Relaxed structures: CuSbSe

In CuSbSe, one Sb atom in 8 was replaced by Mn, As or Sn. All runs used one cell of 24 atoms, in which the atoms and the lattice relaxed.

CuSbSe (P213), relaxed in r2SCAN:
{"group": "P2_13", "cell": {"a": 6.304}, "sites": [["Cu", "4a", 0.24, 0.26, 0.74], ["Sb", "4a", 0.1265, 0.1265, 0.1265], ["Se", "4a", 0.1316, 0.6316, 0.8684]]}

Mn substituting for Sb in CuSbSe (P213), 1 in 8, spin-polarized, relaxed in r2SCAN:
{"group": "R3", "cell": {"a": 8.913, "c": 21.491}, "sites": [["Cu", "3a", 0, 0, 0.3682], ["Cu", "3a", 0, 0, 0.8703], ["Cu", "9b", 0.1617, 0.818, 0.2098], ["Cu", "9b", 0.1632, 0.8144, 0.711], ["Mn", "3a", 0, 0, 0.6915], ["Sb", "3a", 0, 0, 0.1893], ["Sb", "9b", 0.002, 0.2531, 0.4351], ["Sb", "9b", 0.0821, 0.414, 0.6056], ["Se", "3a", 0, 0, 0.0678], ["Se", "3a", 0, 0, 0.5707], ["Se", "9b", 0.0827, 0.6747, 0.9781], ["Se", "9b", 0.0939, 0.6759, 0.4745]]}

Mn substituting for Sb in CuSbSe (P213), 1 in 8, spin-polarized, relaxed in PBEsol:
{"group": "R3", "cell": {"a": 8.778, "c": 21.231}, "sites": [["Cu", "3a", 0, 0, 0.3666], ["Cu", "3a", 0, 0, 0.8691], ["Cu", "9b", 0.1583, 0.8126, 0.2096], ["Cu", "9b", 0.1589, 0.8118, 0.7111], ["Mn", "3a", 0, 0, 0.693], ["Sb", "3a", 0, 0, 0.1907], ["Sb", "9b", 0.0824, 0.413, 0.1011], ["Sb", "9b", 0.0834, 0.4101, 0.6047], ["Se", "3a", 0, 0, 0.0661], ["Se", "3a", 0, 0, 0.5719], ["Se", "9b", 0.082, 0.6709, 0.9785], ["Se", "9b", 0.0919, 0.6735, 0.4759]]}

As substituting for Sb in CuSbSe (P213), 1 in 8, relaxed in r2SCAN:
{"group": "R3", "cell": {"a": 8.893, "c": 21.621}, "sites": [["As", "3a", 0, 0, 0.6836], ["Cu", "3a", 0, 0, 0.3702], ["Cu", "3a", 0, 0, 0.8706], ["Cu", "9b", 0.0149, 0.5182, 0.3756], ["Cu", "9b", 0.1596, 0.8188, 0.2103], ["Sb", "3a", 0, 0, 0.1848], ["Sb", "9b", 0.0014, 0.2532, 0.4376], ["Sb", "9b", 0.0018, 0.2518, 0.9387], ["Se", "3a", 0, 0, 0.0638], ["Se", "3a", 0, 0, 0.5713], ["Se", "9b", 0.0872, 0.6739, 0.9779], ["Se", "9b", 0.0891, 0.6755, 0.4785]]}

As substituting for Sb in CuSbSe (P213), 1 in 8, relaxed in PBEsol:
{"group": "R3", "cell": {"a": 8.754, "c": 21.407}, "sites": [["As", "3a", 0, 0, 0.6862], ["Cu", "3a", 0, 0, 0.3684], ["Cu", "3a", 0, 0, 0.8691], ["Cu", "9b", 0.0111, 0.5194, 0.3763], ["Cu", "9b", 0.1577, 0.8139, 0.2106], ["Sb", "3a", 0, 0, 0.187], ["Sb", "9b", 0.0835, 0.4119, 0.1035], ["Sb", "9b", 0.0845, 0.4137, 0.6044], ["Se", "3a", 0, 0, 0.0623], ["Se", "3a", 0, 0, 0.571], ["Se", "9b", 0.0859, 0.671, 0.9782], ["Se", "9b", 0.0874, 0.6725, 0.4789]]}

Sn substituting for Sb in CuSbSe (P213), 1 in 8, relaxed in r2SCAN:
{"group": "R3", "cell": {"a": 8.916, "c": 21.795}, "sites": [["Cu", "3a", 0, 0, 0.3699], ["Cu", "3a", 0, 0, 0.8708], ["Cu", "9b", 0.1603, 0.82, 0.2098], ["Cu", "9b", 0.1613, 0.816, 0.711], ["Sb", "3a", 0, 0, 0.1879], ["Sb", "9b", 0.0031, 0.2524, 0.437], ["Sb", "9b", 0.0824, 0.4153, 0.6054], ["Se", "3a", 0, 0, 0.0673], ["Se", "3a", 0, 0, 0.561], ["Se", "9b", 0.0875, 0.6763, 0.9785], ["Se", "9b", 0.0883, 0.6752, 0.4775], ["Sn", "3a", 0, 0, 0.6859]]}

Sn substituting for Sb in CuSbSe (P213), 1 in 8, relaxed in PBEsol:
{"group": "R3", "cell": {"a": 8.797, "c": 21.491}, "sites": [["Cu", "3a", 0, 0, 0.3683], ["Cu", "3a", 0, 0, 0.8691], ["Cu", "9b", 0.1572, 0.8154, 0.2104], ["Cu", "9b", 0.1583, 0.8115, 0.7114], ["Sb", "3a", 0, 0, 0.1899], ["Sb", "9b", 0.0838, 0.4141, 0.103], ["Sb", "9b", 0.0851, 0.4122, 0.6045], ["Se", "3a", 0, 0, 0.0662], ["Se", "3a", 0, 0, 0.5601], ["Se", "9b", 0.0864, 0.6734, 0.9788], ["Se", "9b", 0.0872, 0.6729, 0.4781], ["Sn", "3a", 0, 0, 0.688]]}
